Relaxed structures: BiSb3S3Te3

One point defect at a time was put into BiSb3S3Te3: Te vacancy (next to 3 Sb); S interstitial. The perfect cell has 30 atoms. Its lattice was held, and the atoms relaxed.

BiSb3S3Te3 (Cm), relaxed in PBE+D3(BJ):
{"group": "Cm", "cell": {"a": 7.127, "b": 4.114, "c": 19.117, "beta": 97.13}, "sites": [["Bi", "2a", 0.2061, 0, 0.6168], ["S", "2a", 0.1043, 0.5, 0.8143], ["S", "2a", 0.108, 0, 0.3251], ["S", "2a", 0.397, 0.5, 0.6893], ["Sb", "2a", 0.1993, 0.5, 0.0975], ["Sb", "2a", 0.2937, 0, 0.8821], ["Sb", "2a", 0.2982, 0.5, 0.3947], ["Te", "2a", 0.0002, 0.5, 0.5007], ["Te", "2a", 0.3973, 0, 0.1911], ["Te", "2a", 0.496, 0.5, 0.9884]]}

A neutral Te vacancy (next to 3 Sb) in BiSb3S3Te3 (Cm), 30-atom cell, relaxed in PBE+D3(BJ):
29
Lattice="-6.1717 -3.5633 0.0002 6.1717 -3.5632 -0.0001 2.0568 1.1875 18.9687" pbc="T T T"
Te -2.017 -3.573 0.098
Te 2.069 -3.523 0.098
Te -0.033 -0.019 0.157
Sb -4.178 -2.412 2.023
Sb 4.15 -2.392 2.229
Sb 0.003 -2.336 2.229
S -0.021 -4.764 3.46
S 2.036 -1.2 3.46
S -1.957 -1.13 3.485
S -2.047 -3.567 5.926
S 2.059 -3.552 5.926
S 0.037 0.021 5.945
Bi -4.134 -2.387 7.32
Bi 0.055 -2.389 7.314
Bi 4.13 -2.321 7.314
Te 0.006 -4.745 9.495
Te 2.065 -1.185 9.495
Te -2.045 -1.181 9.581
Sb 2.117 -3.589 11.568
Sb -2.049 -3.499 11.568
Sb -0.04 -0.023 11.565
S 4.117 -2.484 12.887
S -4.01 -2.315 12.895
S -0.092 -2.319 12.888
Te -0.024 -4.775 15.396
Te 2.025 -1.196 15.396
Sb -0.316 -0.183 16.949
Sb 2.192 -3.633 17.031
Sb -2.05 -3.412 17.031

A neutral S interstitial in BiSb3S3Te3 (Cm), 30-atom cell, relaxed in PBE+D3(BJ):
31
Lattice="-6.1717 -3.5633 0.0002 6.1717 -3.5632 -0.0001 2.0568 1.1875 18.9687" pbc="T T T"
Te -0.052 -7.052 0.314
Te -2.112 -3.478 0.31
Te 1.981 -3.469 0.355
Sb 1.998 -5.834 2.304
Sb -0.044 -2.291 2.31
Sb 4.047 -2.3 2.293
S -0.066 -4.724 3.568
S 4.029 -4.694 3.586
S 1.999 -1.172 3.571
S -2.125 -3.7 5.697
S 1.941 -3.728 5.718
S -0.019 -0.152 5.706
Bi 4.057 -2.522 6.975
Bi -4.173 -2.561 7.086
Bi -0.035 -2.543 7.095
Te -0.17 -4.984 9.164
Te 2.068 -1.431 9.191
Te -2.135 -1.358 9.326
Sb 1.843 -3.877 11.185
Sb 0.127 -0.264 11.197
Sb -2.038 -3.673 11.252
S -4.164 -2.531 12.573
S -0.137 -2.495 12.581
S 4.967 -2.27 12.862
S 2.919 -2.508 13.033
Te 4.063 -4.67 15.459
Te 0.003 -4.618 15.515
Te 1.938 -1.028 15.539
Sb 2.016 -3.435 17.248
Sb -2.094 -3.416 17.264
Sb 6.1 -3.431 17.282
